Relaxed structures: TeO3

Shear strain was applied to TeO3 between [1-100] and [11-20]. The strain is the decrease of the right angle between them, in hundredths of a radian. Only the atoms relaxed in the strained cells.

TeO3 (R-3c), +2.25% shear strain between [1-100] and [11-20], relaxed in HSE06:
{"group": "P-1", "cell": {"a": 4.91, "b": 4.958, "c": 5.181, "alpha": 61.82, "beta": 61.92, "gamma": 60.97}, "sites": [["O", "2i", 0.1202, 0.3785, 0.7499], ["O", "2i", 0.2527, 0.8772, 0.2498], ["O", "2i", 0.377, 0.7513, 0.7499], ["Te", "1a", 0, 0, 0], ["Te", "1h", 0.5, 0.5, 0.5]]}

TeO3 (R-3c), +2.25% shear strain between [1-100] and [11-20], relaxed in PBEsol:
{"group": "P-1", "cell": {"a": 4.917, "b": 4.966, "c": 5.216, "alpha": 61.98, "beta": 62.08, "gamma": 60.97}, "sites": [["O", "2i", 0.1079, 0.3907, 0.7502], ["O", "2i", 0.2524, 0.8895, 0.2503], ["O", "2i", 0.3896, 0.7512, 0.7501], ["Te", "1a", 0, 0, 0], ["Te", "1h", 0.5, 0.5, 0.5]]}

TeO3 (R-3c), +2.25% shear strain between [1-100] and [11-20], relaxed in r2SCAN:
{"group": "P-1", "cell": {"a": 4.896, "b": 4.945, "c": 5.196, "alpha": 61.99, "beta": 62.09, "gamma": 60.97}, "sites": [["O", "2i", 0.1131, 0.3856, 0.7501], ["O", "2i", 0.2525, 0.8844, 0.2501], ["O", "2i", 0.3845, 0.7512, 0.7501], ["Te", "1a", 0, 0, 0], ["Te", "1h", 0.5, 0.5, 0.5]]}

TeO3 (R-3c), +4.5% shear strain between [1-100] and [11-20], relaxed in HSE06:
{"group": "P-1", "cell": {"a": 4.862, "b": 4.959, "c": 5.166, "alpha": 62.13, "beta": 62.34, "gamma": 61.95}, "sites": [["O", "2i", 0.1186, 0.3788, 0.7498], ["O", "2i", 0.2554, 0.8763, 0.2495], ["O", "2i", 0.376, 0.7526, 0.7498], ["Te", "1a", 0, 0, 0], ["Te", "1h", 0.5, 0.5, 0.5]]}

TeO3 (R-3c), +4.5% shear strain between [1-100] and [11-20], relaxed in PBEsol:
{"group": "P-1", "cell": {"a": 4.869, "b": 4.967, "c": 5.201, "alpha": 62.29, "beta": 62.5, "gamma": 61.95}, "sites": [["O", "2i", 0.1064, 0.3908, 0.7504], ["O", "2i", 0.2547, 0.8885, 0.2507], ["O", "2i", 0.3887, 0.7523, 0.7503], ["Te", "1a", 0, 0, 0], ["Te", "1h", 0.5, 0.5, 0.5]]}

TeO3 (R-3c), +4.5% shear strain between [1-100] and [11-20], relaxed in r2SCAN:
{"group": "P-1", "cell": {"a": 4.849, "b": 4.946, "c": 5.181, "alpha": 62.3, "beta": 62.51, "gamma": 61.95}, "sites": [["O", "2i", 0.1116, 0.3857, 0.7502], ["O", "2i", 0.2549, 0.8834, 0.2503], ["O", "2i", 0.3836, 0.7524, 0.7501], ["Te", "1a", 0, 0, 0], ["Te", "1h", 0.5, 0.5, 0.5]]}

TeO3 (R-3c), +6.75% shear strain between [1-100] and [11-20], relaxed in HSE06:
{"group": "P-1", "cell": {"a": 4.814, "b": 4.961, "c": 5.151, "alpha": 62.43, "beta": 62.77, "gamma": 62.93}, "sites": [["O", "2i", 0.1168, 0.3792, 0.7498], ["O", "2i", 0.2581, 0.8755, 0.2494], ["O", "2i", 0.3751, 0.7538, 0.7497], ["Te", "1a", 0, 0, 0], ["Te", "1h", 0.5, 0.5, 0.5]]}

TeO3 (R-3c), +6.75% shear strain between [1-100] and [11-20], relaxed in PBEsol:
{"group": "P-1", "cell": {"a": 4.821, "b": 4.968, "c": 5.186, "alpha": 62.59, "beta": 62.93, "gamma": 62.93}, "sites": [["O", "2i", 0.1047, 0.391, 0.7507], ["O", "2i", 0.2571, 0.8877, 0.251], ["O", "2i", 0.3881, 0.7534, 0.7504], ["Te", "1a", 0, 0, 0], ["Te", "1h", 0.5, 0.5, 0.5]]}

TeO3 (R-3c), +6.75% shear strain between [1-100] and [11-20], relaxed in r2SCAN:
{"group": "P-1", "cell": {"a": 4.801, "b": 4.947, "c": 5.166, "alpha": 62.6, "beta": 62.93, "gamma": 62.93}, "sites": [["O", "2i", 0.1099, 0.3859, 0.7504], ["O", "2i", 0.2573, 0.8826, 0.2505], ["O", "2i", 0.3829, 0.7535, 0.7502], ["Te", "1a", 0, 0, 0], ["Te", "1h", 0.5, 0.5, 0.5]]}
